Relaxed structures: WMoN2Br2

In WMoN2Br2, every W atom was replaced by Nb or Ta. Each began in the structure of WMoN2Br2, and the atoms and the lattice relaxed within its symmetry.

NbMoN2Br2 (P-6m2), unstable to distortion according to a learned potential, relaxed in PBE+D3(BJ) (VASP):
{"group": "P-6m2", "cell": {"a": 3.093, "c": 10.983}, "sites": [["Br", "2i", "2/3", "1/3", 0.3258], ["Mo", "1e", "2/3", "1/3", 0], ["N", "2h", "1/3", "2/3", 0.1009], ["Nb", "1d", "1/3", "2/3", 0.5]]}

TaMoN2Br2 (P-6m2), unstable to distortion according to a learned potential, relaxed in PBE+D3(BJ) (VASP):
{"group": "P-6m2", "cell": {"a": 3.086, "c": 10.939}, "sites": [["Br", "2i", "2/3", "1/3", 0.3239], ["Mo", "1e", "2/3", "1/3", 0], ["N", "2h", "1/3", "2/3", 0.102], ["Ta", "1d", "1/3", "2/3", 0.5]]}
